Relaxed structures: Nb2CoIrSi2

In Nb2CoIrSi2, every Nb atom was replaced by V or Ta. Each began in the structure of Nb2CoIrSi2, and the atoms and the lattice relaxed within its symmetry.

Nb2CoIrSi2 (P-4m2), relaxed in HSE06 (VASP):
{"group": "P-4m2", "cell": {"a": 4.042, "c": 11.554}, "sites": [["Co", "2g", 0, 0.5, 0.1178], ["Ir", "2g", 0, 0.5, 0.6319], ["Nb", "1b", 0.5, 0.5, 0], ["Nb", "1c", 0.5, 0.5, 0.5], ["Nb", "2e", 0, 0, 0.2333], ["Si", "1a", 0, 0, 0], ["Si", "1d", 0, 0, 0.5], ["Si", "2f", 0.5, 0.5, 0.2402]]}

Nb2CoIrSi2 (P-4m2), relaxed in PBEsol (VASP):
{"group": "P-4m2", "cell": {"a": 4.042, "c": 11.581}, "sites": [["Co", "2g", 0, 0.5, 0.1179], ["Ir", "2g", 0, 0.5, 0.6319], ["Nb", "1b", 0.5, 0.5, 0], ["Nb", "1c", 0.5, 0.5, 0.5], ["Nb", "2e", 0, 0, 0.2336], ["Si", "1a", 0, 0, 0], ["Si", "1d", 0, 0, 0.5], ["Si", "2f", 0.5, 0.5, 0.2399]]}

Nb2CoIrSi2 (P-4m2), relaxed in r2SCAN (VASP):
{"group": "P-4m2", "cell": {"a": 4.062, "c": 11.627}, "sites": [["Co", "2g", 0, 0.5, 0.1179], ["Ir", "2g", 0, 0.5, 0.6318], ["Nb", "1b", 0.5, 0.5, 0], ["Nb", "1c", 0.5, 0.5, 0.5], ["Nb", "2e", 0, 0, 0.2336], ["Si", "1a", 0, 0, 0], ["Si", "1d", 0, 0, 0.5], ["Si", "2f", 0.5, 0.5, 0.2403]]}

V2CoIrSi2 (P-4m2), relaxed in PBEsol (VASP):
{"group": "P-4m2", "cell": {"a": 3.892, "c": 11.201}, "sites": [["Co", "2g", 0, 0.5, 0.1173], ["Ir", "2g", 0, 0.5, 0.6324], ["Si", "1a", 0, 0, 0], ["Si", "1d", 0, 0, 0.5], ["Si", "2f", 0.5, 0.5, 0.2362], ["V", "1b", 0.5, 0.5, 0], ["V", "1c", 0.5, 0.5, 0.5], ["V", "2e", 0, 0, 0.2334]]}

V2CoIrSi2 (P-4m2), relaxed in r2SCAN (VASP):
{"group": "P-4m2", "cell": {"a": 3.91, "c": 11.235}, "sites": [["Co", "2g", 0, 0.5, 0.1174], ["Ir", "2g", 0, 0.5, 0.6323], ["Si", "1a", 0, 0, 0], ["Si", "1d", 0, 0, 0.5], ["Si", "2f", 0.5, 0.5, 0.2366], ["V", "1b", 0.5, 0.5, 0], ["V", "1c", 0.5, 0.5, 0.5], ["V", "2e", 0, 0, 0.2333]]}

Ta2CoIrSi2 (P-4m2), relaxed in PBEsol (VASP):
{"group": "P-4m2", "cell": {"a": 4.044, "c": 11.594}, "sites": [["Co", "2g", 0, 0.5, 0.1178], ["Ir", "2g", 0, 0.5, 0.632], ["Si", "1a", 0, 0, 0], ["Si", "1d", 0, 0, 0.5], ["Si", "2f", 0.5, 0.5, 0.2392], ["Ta", "1b", 0.5, 0.5, 0], ["Ta", "1c", 0.5, 0.5, 0.5], ["Ta", "2e", 0, 0, 0.2338]]}

Ta2CoIrSi2 (P-4m2), relaxed in r2SCAN (VASP):
{"group": "P-4m2", "cell": {"a": 4.06, "c": 11.63}, "sites": [["Co", "2g", 0, 0.5, 0.1178], ["Ir", "2g", 0, 0.5, 0.632], ["Si", "1a", 0, 0, 0], ["Si", "1d", 0, 0, 0.5], ["Si", "2f", 0.5, 0.5, 0.2394], ["Ta", "1b", 0.5, 0.5, 0], ["Ta", "1c", 0.5, 0.5, 0.5], ["Ta", "2e", 0, 0, 0.2337]]}

V2CoIrSi2 (P-4m2), held on the lattice of Nb2CoIrSi2, relaxed in HSE06 (VASP):
{"group": "P-4m2", "cell": {"a": 4.042, "c": 11.555}, "sites": [["Co", "2g", 0, 0.5, 0.1185], ["Ir", "2g", 0, 0.5, 0.6313], ["Si", "1a", 0, 0, 0], ["Si", "1d", 0, 0, 0.5], ["Si", "2f", 0.5, 0.5, 0.2385], ["V", "1b", 0.5, 0.5, 0], ["V", "1c", 0.5, 0.5, 0.5], ["V", "2e", 0, 0, 0.2353]]}

V2CoIrSi2 (P-4m2), held on the lattice of Nb2CoIrSi2, relaxed in PBEsol (VASP):
{"group": "P-4m2", "cell": {"a": 4.042, "c": 11.581}, "sites": [["Co", "2g", 0, 0.5, 0.1184], ["Ir", "2g", 0, 0.5, 0.6313], ["Si", "1a", 0, 0, 0], ["Si", "1d", 0, 0, 0.5], ["Si", "2f", 0.5, 0.5, 0.2382], ["V", "1b", 0.5, 0.5, 0], ["V", "1c", 0.5, 0.5, 0.5], ["V", "2e", 0, 0, 0.2355]]}

V2CoIrSi2 (P-4m2), held on the lattice of Nb2CoIrSi2, relaxed in r2SCAN (VASP):
{"group": "P-4m2", "cell": {"a": 4.062, "c": 11.626}, "sites": [["Co", "2g", 0, 0.5, 0.1185], ["Ir", "2g", 0, 0.5, 0.6312], ["Si", "1a", 0, 0, 0], ["Si", "1d", 0, 0, 0.5], ["Si", "2f", 0.5, 0.5, 0.2387], ["V", "1b", 0.5, 0.5, 0], ["V", "1c", 0.5, 0.5, 0.5], ["V", "2e", 0, 0, 0.2356]]}
